Relaxed structures: TiS2

Films of TiS2 were cut with (010), (100) or (110) faces. Each has the bulk's composition, and bare surfaces. The in-plane lattice was held at the bulk's, and all atoms relaxed.

TiS2 (Pca21), relaxed in PBE:
{"group": "Pca2_1", "cell": {"a": 6.08, "b": 5.883, "c": 5.879}, "sites": [["S", "4a", 0.1216, 0.082, 0.8642], ["S", "4a", 0.2476, 0.5665, 0.9979], ["Ti", "4a", 0.0679, 0.2788, 0.2509]]}

The (010) surface of TiS2 (Pca21), 11.8 Å film, relaxed in r2SCAN:
24
Lattice="5.878 0 0 0 6.0691 0 0 0 23.8019" pbc="T T F"
S 3.259 1.076 6.504
S 0.321 1.958 6.504
Ti 1.357 0.533 7.885
Ti 4.296 2.501 7.885
S 2.67 4.426 8.476
S 5.609 4.677 8.476
S 5.722 1.402 9.536
S 2.783 1.632 9.536
Ti 1.176 3.482 10.231
Ti 4.114 5.622 10.231
S 4.778 3.78 11.384
S 1.839 5.324 11.384
S 4.778 0.745 12.418
S 1.839 2.29 12.418
Ti 1.176 0.447 13.571
Ti 4.114 2.587 13.571
S 5.722 4.437 14.266
S 2.783 4.667 14.266
S 2.67 1.392 15.326
S 5.609 1.643 15.326
Ti 1.357 3.568 15.917
Ti 4.296 5.536 15.917
S 3.259 4.111 17.298
S 0.321 4.993 17.298

The (100) surface of TiS2 (Pca21), 12.2 Å film, relaxed in PBE:
24
Lattice="5.8833 0 0 0 5.8792 0 0 0 24.3348" pbc="T T F"
S 5.175 5.158 6.567
Ti 4.139 1.291 6.933
S 2.543 2.905 7.513
S 2.464 5.834 7.81
S 5.532 2.2 8.378
Ti 4.236 4.415 8.678
Ti 1.78 1.527 9.541
S 0.435 5.07 9.817
S 3.361 2.99 10.669
S 3.328 5.859 10.679
S 0.495 2.133 11.423
Ti 1.572 4.428 11.74
Ti 4.311 1.488 12.594
S 5.388 5.073 12.912
S 2.522 0.051 13.665
S 2.555 2.919 13.656
S 5.448 2.131 14.517
Ti 4.104 4.466 14.794
Ti 1.648 1.476 15.657
S 0.352 5.139 15.956
S 3.42 2.895 16.525
S 3.34 5.845 16.822
Ti 1.744 4.231 17.402
S 0.708 2.218 17.768

The (100) surface of TiS2 (Pca21), 12.2 Å film, relaxed in r2SCAN:
24
Lattice="5.8634 0 0 0 5.878 0 0 0 24.3348" pbc="T T F"
S 5.167 5.156 6.584
Ti 4.13 1.284 6.939
S 2.544 2.911 7.511
S 2.465 5.845 7.814
S 5.508 2.197 8.38
Ti 4.212 4.41 8.687
Ti 1.771 1.525 9.536
S 0.433 5.062 9.822
S 3.341 2.995 10.662
S 3.308 5.871 10.681
S 0.497 2.127 11.424
Ti 1.565 4.421 11.741
Ti 4.298 1.482 12.594
S 5.366 5.066 12.911
S 2.522 0.056 13.673
S 2.555 2.932 13.654
S 5.43 2.123 14.513
Ti 4.092 4.464 14.799
Ti 1.651 1.471 15.648
S 0.355 5.135 15.955
S 3.399 2.906 16.521
S 3.32 5.85 16.823
Ti 1.733 4.223 17.396
S 0.697 2.217 17.751

The (110) surface of TiS2 (Pca21), 12.7 Å film, relaxed in PBE:
36
Lattice="8.4608 0 0 0 5.8792 0 0 0 24.1527" pbc="T T F"
S 2.909 2.803 6.474
S 8.358 5.24 6.5
S 2.889 5.861 6.545
Ti 4.772 1.457 7.245
S 7.173 2.262 7.223
Ti 1.018 1.381 7.331
S 5.394 5.098 7.808
Ti 3.166 4.406 8.448
Ti 7.722 4.462 8.504
S 1.158 2.947 9.197
S 4.303 2.205 9.252
S 1.225 5.85 9.252
S 6.95 2.876 10.717
S 6.949 5.851 10.676
S 3.925 5.063 10.762
Ti 0.467 1.465 11.249
Ti 4.996 1.445 11.524
S 2.78 2.106 11.924
S 1.032 5.045 12.229
Ti 7.278 4.384 12.629
Ti 3.346 4.404 12.904
S 8.348 2.124 13.39
S 5.323 5.815 13.435
S 5.324 2.912 13.477
S 2.587 2.911 14.901
S 7.971 5.145 14.9
S 2.655 0.007 14.956
Ti 4.551 1.523 15.649
Ti 0.647 1.467 15.705
S 6.879 2.158 16.344
Ti 2.794 4.32 16.822
Ti 7.501 4.397 16.907
S 5.101 5.202 16.93
S 0.924 2.921 17.607
S 3.916 2.3 17.653
S 0.903 5.742 17.679

The (110) surface of TiS2 (Pca21), 12.7 Å film, relaxed in r2SCAN:
36
Lattice="8.4388 0 0 0 5.878 0 0 0 24.1527" pbc="T T F"
S 2.916 2.813 6.489
S 8.342 5.245 6.511
S 2.901 5.868 6.567
S 7.159 2.268 7.241
Ti 1.035 1.374 7.34
Ti 4.77 1.451 7.26
S 5.388 5.092 7.827
Ti 3.163 4.395 8.454
Ti 7.711 4.462 8.506
S 1.152 2.957 9.194
S 1.24 5.861 9.248
S 4.288 2.191 9.256
S 6.929 2.881 10.728
S 6.945 5.86 10.68
S 3.92 5.052 10.772
Ti 0.468 1.459 11.246
Ti 4.991 1.437 11.524
S 2.778 2.1 11.93
S 1.025 5.039 12.223
Ti 7.25 4.376 12.628
Ti 3.335 4.398 12.906
S 8.321 2.113 13.381
S 5.312 5.82 13.424
S 5.297 2.921 13.472
S 2.563 2.922 14.905
S 7.954 5.13 14.897
S 2.651 0.018 14.959
Ti 4.53 1.523 15.647
Ti 0.639 1.456 15.699
S 6.854 2.153 16.325
Ti 2.768 4.313 16.813
Ti 7.472 4.39 16.893
S 5.083 5.207 16.912
S 3.9 2.306 17.642
S 0.901 2.929 17.586
S 0.887 5.752 17.664
